Relaxed structures: PdSi

In PdSi, one Si atom in 16 was replaced by Ge or As. All runs used one cell of 32 atoms, in which the atoms and the lattice relaxed.

PdSi (Pnma), relaxed in r2SCAN+rVV10:
{"group": "Pnma", "cell": {"a": 5.584, "b": 3.416, "c": 6.136}, "sites": [["Pd", "4c", 0.0035, 0.75, 0.1908], ["Si", "4c", 0.1759, 0.75, 0.5714]]}

PdSi (Pnma), relaxed in HSE12s:
{"group": "Pnma", "cell": {"a": 5.615, "b": 3.369, "c": 6.151}, "sites": [["Pd", "4c", 0.0028, 0.75, 0.1913], ["Si", "4c", 0.177, 0.75, 0.57]]}

Ge substituting for Si in PdSi (Pnma), 1 in 16, relaxed in r2SCAN:
32
Lattice="-5.609 0 -6.1596 5.6118 0 -6.1622 -5.6104 -6.8721 0.0013" pbc="T T T"
Si -1.813 -2.575 -11.884
Pd -0.016 -0.853 -11.143
Pd -2.842 -4.233 -10.39
Si -4.6 -6.013 -9.689
Si -6.6 -4.306 -8.802
Si -0.992 -4.287 -8.801
Si -0.99 -0.848 -8.803
Pd -8.424 -6.013 -8.092
Pd -2.776 -6.013 -8.069
Pd -2.786 -2.554 -8.051
Pd -5.559 -6.013 -7.373
Pd -5.594 -2.582 -7.34
Pd 0.016 -2.572 -7.341
Si -3.783 -4.29 -6.606
Si -3.812 -0.86 -6.604
Si 1.827 -0.864 -6.607
Ge -7.42 -6.013 -5.697
Si -1.816 -6.013 -5.724
Si -1.814 -2.579 -5.723
Pd -5.601 -4.257 -4.969
Pd -0.017 -4.301 -4.982
Pd 0.01 -0.897 -4.97
Pd -2.812 -4.294 -4.267
Pd 2.798 -0.861 -4.268
Pd -2.843 -0.921 -4.229
Si -4.629 -6.013 -3.535
Si -4.623 -2.57 -3.507
Si 0.987 -2.584 -3.508
Si -0.994 -0.867 -2.641
Pd -2.788 -2.601 -1.89
Pd -5.601 -6.013 -1.182
Si -3.814 -4.294 -0.443

Ge substituting for Si in PdSi (Pnma), 1 in 16, relaxed in PBEsol:
32
Lattice="-5.5886 0 -6.1109 5.5908 0 -6.113 -5.5897 -6.8433 0.001" pbc="T T T"
Si -1.801 -2.565 -11.781
Pd -0.029 -0.851 -11.062
Pd -2.843 -4.217 -10.301
Si -4.579 -5.988 -9.622
Si -6.58 -4.29 -8.722
Si -0.993 -4.269 -8.723
Si -0.991 -0.843 -8.723
Pd -8.381 -5.988 -8.036
Pd -2.754 -5.988 -8.015
Pd -2.764 -2.542 -7.995
Pd -5.527 -5.988 -7.301
Pd -5.562 -2.571 -7.274
Pd 0.028 -2.561 -7.275
Si -3.773 -4.272 -6.563
Si -3.802 -0.856 -6.56
Si 1.817 -0.86 -6.564
Si -1.806 -5.988 -5.668
Si -1.802 -2.567 -5.669
Ge -7.392 -5.988 -5.643
Pd -0.03 -4.281 -4.95
Pd -5.591 -4.241 -4.94
Pd -0.002 -0.892 -4.941
Pd -2.815 -4.274 -4.224
Pd -2.845 -0.916 -4.189
Pd 2.775 -0.859 -4.225
Si -4.608 -5.988 -3.517
Si -4.604 -2.562 -3.487
Si 0.986 -2.571 -3.488
Si -0.994 -0.863 -2.611
Pd -2.765 -2.59 -1.883
Pd -5.569 -5.988 -1.165
Si -3.803 -4.277 -0.448

Ge substituting for Si in PdSi (Pnma), 1 in 16, relaxed in r2SCAN+rVV10:
32
Lattice="-5.5965 0 -6.1447 5.5987 0 -6.1467 -5.5976 -6.8449 0.001" pbc="T T T"
Si -1.81 -2.565 -11.855
Pd -0.02 -0.851 -11.119
Pd -2.839 -4.218 -10.362
Si -4.592 -5.989 -9.666
Si -6.585 -4.289 -8.78
Si -0.989 -4.271 -8.78
Si -0.987 -0.845 -8.781
Pd -8.401 -5.989 -8.075
Pd -2.766 -5.989 -8.053
Pd -2.777 -2.544 -8.035
Pd -5.544 -5.989 -7.349
Pd -5.579 -2.571 -7.319
Pd 0.019 -2.562 -7.32
Si -3.773 -4.273 -6.59
Si -3.802 -0.857 -6.587
Si 1.824 -0.861 -6.591
Ge -7.404 -5.989 -5.684
Si -1.814 -5.989 -5.709
Si -1.811 -2.568 -5.709
Pd -0.021 -4.283 -4.973
Pd -5.592 -4.242 -4.961
Pd 0.006 -0.892 -4.962
Pd -2.81 -4.276 -4.253
Pd 2.787 -0.857 -4.254
Pd -2.84 -0.915 -4.216
Si -4.62 -5.989 -3.526
Si -4.615 -2.561 -3.499
Si 0.983 -2.573 -3.5
Si -0.99 -0.863 -2.634
Pd -2.778 -2.59 -1.889
Pd -5.584 -5.989 -1.176
Si -3.803 -4.277 -0.442

Ge substituting for Si in PdSi (Pnma), 1 in 16, relaxed in HSE06:
32
Lattice="-5.6319 0 -6.1542 5.6343 0 -6.1564 -5.6331 -6.7842 0.0011" pbc="T T T"
Si -1.813 -2.541 -11.876
Pd -0.017 -0.844 -11.133
Pd -2.855 -4.177 -10.38
Si -4.611 -5.936 -9.677
Si -6.634 -4.254 -8.798
Si -1.004 -4.23 -8.797
Si -1.001 -0.834 -8.799
Pd -8.46 -5.936 -8.083
Pd -2.784 -5.936 -8.065
Pd -2.796 -2.516 -8.044
Pd -5.578 -5.936 -7.363
Pd -5.616 -2.551 -7.333
Pd 0.017 -2.537 -7.334
Si -3.803 -4.234 -6.598
Si 1.83 -0.854 -6.599
Si -3.836 -0.848 -6.593
Ge -7.444 -5.936 -5.695
Si -1.817 -5.936 -5.723
Si -1.814 -2.547 -5.721
Pd -5.624 -4.206 -4.967
Pd -0.018 -4.245 -4.978
Pd 0.009 -0.882 -4.968
Pd -2.826 -4.241 -4.262
Pd 2.807 -0.848 -4.264
Pd -2.857 -0.911 -4.225
Si -4.642 -5.936 -3.527
Si -4.637 -2.541 -3.5
Si 0.997 -2.548 -3.501
Si -1.005 -0.859 -2.642
Pd -2.797 -2.573 -1.889
Pd -5.625 -5.936 -1.18
Si -3.837 -4.24 -0.438

Ge substituting for Si in PdSi (Pnma), 1 in 16, relaxed in HSE12s:
32
Lattice="-5.6282 0 -6.1581 5.6301 0 -6.1598 -5.6292 -6.7502 0.0009" pbc="T T T"
Si -1.812 -2.527 -11.887
Pd -0.016 -0.839 -11.139
Pd -2.852 -4.156 -10.388
Si -4.609 -5.906 -9.679
Si -6.629 -4.234 -8.808
Si -1.004 -4.208 -8.807
Si -1 -0.829 -8.808
Pd -8.457 -5.906 -8.086
Pd -2.784 -5.906 -8.069
Pd -2.796 -2.502 -8.048
Pd -5.575 -5.906 -7.369
Pd -5.615 -2.539 -7.339
Pd 0.014 -2.524 -7.34
Si -3.798 -4.212 -6.598
Si 1.831 -0.851 -6.599
Si -3.833 -0.844 -6.593
Ge -7.438 -5.906 -5.703
Si -1.817 -5.906 -5.731
Si -1.813 -2.536 -5.728
Pd -5.619 -4.186 -4.969
Pd -0.017 -4.224 -4.98
Pd 0.01 -0.877 -4.969
Pd -2.822 -4.221 -4.266
Pd 2.807 -0.841 -4.267
Pd -2.853 -0.907 -4.229
Si -4.641 -5.906 -3.524
Si -4.634 -2.528 -3.498
Si 0.995 -2.535 -3.499
Si -1.005 -0.855 -2.648
Pd -2.797 -2.561 -1.889
Pd -5.624 -5.906 -1.183
Si -3.834 -4.219 -0.434

As substituting for Si in PdSi (Pnma), 1 in 16, relaxed in r2SCAN:
32
Lattice="-5.6078 0 -6.1539 5.6135 0 -6.1591 -5.6106 -6.904 0.0026" pbc="T T T"
Si -1.814 -2.567 -11.87
Pd -0.008 -0.856 -11.137
Pd -2.847 -4.235 -10.372
Si -4.597 -6.041 -9.68
Si -6.591 -4.325 -8.801
Si -0.992 -4.307 -8.785
Si -0.981 -0.853 -8.804
Pd -8.436 -6.041 -8.084
Pd -2.774 -6.041 -8.064
Pd -2.779 -2.548 -8.047
Pd -5.557 -6.041 -7.378
Pd -5.592 -2.595 -7.335
Pd 0.019 -2.583 -7.338
Si -3.774 -4.3 -6.604
Si -3.821 -0.875 -6.605
Si 1.836 -0.878 -6.607
As -7.424 -6.041 -5.695
Si -1.815 -6.041 -5.725
Si -1.817 -2.611 -5.713
Pd -5.597 -4.251 -4.954
Pd -0.011 -4.322 -4.981
Pd 0.013 -0.927 -4.956
Pd -2.812 -4.336 -4.262
Pd 2.799 -0.842 -4.264
Pd -2.85 -0.943 -4.216
Si -4.642 -6.041 -3.534
Si -4.613 -2.577 -3.505
Si 0.997 -2.601 -3.508
Si -0.995 -0.871 -2.628
Pd -2.782 -2.63 -1.891
Pd -5.598 -6.041 -1.174
Si -3.823 -4.303 -0.449

As substituting for Si in PdSi (Pnma), 1 in 16, relaxed in PBEsol:
32
Lattice="-5.5845 0 -6.1022 5.5894 0 -6.1067 -5.5869 -6.8781 0.0022" pbc="T T T"
Si -1.803 -2.561 -11.761
Pd -0.022 -0.854 -11.05
Pd -2.845 -4.223 -10.28
Si -4.575 -6.018 -9.609
Si -6.569 -4.311 -8.715
Si -0.991 -4.291 -8.702
Si -0.982 -0.847 -8.717
Pd -8.383 -6.018 -8.022
Pd -2.751 -6.018 -8.007
Pd -2.755 -2.541 -7.987
Pd -5.522 -6.018 -7.295
Pd -5.557 -2.585 -7.266
Pd 0.03 -2.574 -7.268
Si -3.762 -4.286 -6.56
Si -3.808 -0.871 -6.559
Si 1.824 -0.872 -6.562
Si -1.804 -6.018 -5.665
Si -1.805 -2.597 -5.656
As -7.393 -6.018 -5.634
Pd -0.025 -4.305 -4.946
Pd -5.587 -4.242 -4.926
Pd 0 -0.917 -4.928
Pd -2.814 -4.315 -4.218
Pd -2.847 -0.936 -4.175
Pd 2.773 -0.844 -4.22
Si -4.617 -6.018 -3.516
Si -4.594 -2.572 -3.485
Si 0.993 -2.587 -3.487
Si -0.994 -0.867 -2.598
Pd -2.758 -2.617 -1.883
Pd -5.562 -6.018 -1.157
Si -3.81 -4.287 -0.454

As substituting for Si in PdSi (Pnma), 1 in 16, relaxed in r2SCAN+rVV10:
32
Lattice="-5.5964 0 -6.139 5.6014 0 -6.1435 -5.5989 -6.8745 0.0023" pbc="T T T"
Si -1.813 -2.556 -11.841
Pd -0.012 -0.853 -11.113
Pd -2.844 -4.22 -10.344
Si -4.591 -6.015 -9.656
Si -6.577 -4.307 -8.779
Si -0.989 -4.289 -8.764
Si -0.978 -0.849 -8.782
Pd -8.414 -6.015 -8.067
Pd -2.766 -6.015 -8.048
Pd -2.77 -2.538 -8.032
Pd -5.543 -6.015 -7.352
Pd -5.578 -2.584 -7.314
Pd 0.021 -2.572 -7.316
Si -3.765 -4.282 -6.588
Si -3.811 -0.871 -6.588
Si 1.834 -0.874 -6.59
As -7.41 -6.015 -5.681
Si -1.813 -6.015 -5.711
Si -1.815 -2.6 -5.699
Pd -0.015 -4.303 -4.972
Pd -5.59 -4.234 -4.947
Pd 0.009 -0.922 -4.949
Pd -2.811 -4.318 -4.248
Pd -2.846 -0.936 -4.203
Pd 2.788 -0.838 -4.25
Si -4.634 -6.015 -3.525
Si -4.606 -2.567 -3.497
Si 0.993 -2.589 -3.499
Si -0.991 -0.867 -2.622
Pd -2.773 -2.618 -1.89
Pd -5.583 -6.015 -1.168
Si -3.813 -4.285 -0.447

As substituting for Si in PdSi (Pnma), 1 in 16, relaxed in HSE06:
32
Lattice="-5.6302 0 -6.1526 5.6355 0 -6.1574 -5.6329 -6.8058 0.0024" pbc="T T T"
Si -1.818 -2.525 -11.872
Pd -0.005 -0.85 -11.133
Pd -2.857 -4.178 -10.372
Si -4.613 -5.955 -9.669
Si -6.625 -4.27 -8.803
Si -1.002 -4.243 -8.787
Si -0.992 -0.834 -8.806
Pd -8.471 -5.955 -8.077
Pd -2.782 -5.955 -8.064
Pd -2.789 -2.507 -8.048
Pd -5.577 -5.955 -7.365
Pd -5.613 -2.562 -7.334
Pd 0.02 -2.543 -7.337
Si -3.794 -4.238 -6.6
Si -3.844 -0.862 -6.599
Si 1.839 -0.866 -6.603
As -7.455 -5.955 -5.698
Si -1.811 -5.955 -5.729
Si -1.821 -2.58 -5.717
Pd -0.008 -4.255 -4.978
Pd -5.625 -4.195 -4.956
Pd 0.008 -0.909 -4.958
Pd -2.825 -4.28 -4.26
Pd 2.808 -0.824 -4.263
Pd -2.859 -0.926 -4.217
Si -4.654 -5.955 -3.529
Si 1.01 -2.557 -3.504
Si -4.623 -2.548 -3.501
Si -1.004 -0.861 -2.632
Pd -2.791 -2.597 -1.893
Pd -5.619 -5.955 -1.171
Si -3.847 -4.242 -0.444

As substituting for Si in PdSi (Pnma), 1 in 16, relaxed in HSE12s:
32
Lattice="-5.6247 0 -6.1584 5.6282 0 -6.1616 -5.6265 -6.7739 0.0016" pbc="T T T"
Si -1.82 -2.51 -11.887
Pd -0.004 -0.845 -11.142
Pd -2.853 -4.161 -10.383
Si -4.613 -5.927 -9.672
Si -6.617 -4.249 -8.817
Si -1 -4.223 -8.798
Si -0.99 -0.831 -8.818
Pd -8.465 -5.927 -8.083
Pd -2.783 -5.927 -8.069
Pd -2.788 -2.497 -8.055
Pd -5.574 -5.927 -7.373
Pd -5.609 -2.549 -7.342
Pd 0.017 -2.531 -7.344
Si -3.79 -4.218 -6.601
Si -3.838 -0.859 -6.601
Si 1.836 -0.863 -6.603
As -7.449 -5.927 -5.709
Si -1.81 -5.927 -5.738
Si -1.822 -2.57 -5.727
Pd -5.619 -4.175 -4.958
Pd -0.006 -4.235 -4.982
Pd 0.007 -0.905 -4.96
Pd -2.82 -4.263 -4.265
Pd 2.807 -0.818 -4.266
Pd -2.855 -0.92 -4.223
Si -4.651 -5.927 -3.526
Si -4.619 -2.535 -3.502
Si 1.008 -2.546 -3.503
Si -1.002 -0.857 -2.638
Pd -2.79 -2.584 -1.895
Pd -5.616 -5.927 -1.174
Si -3.84 -4.221 -0.441
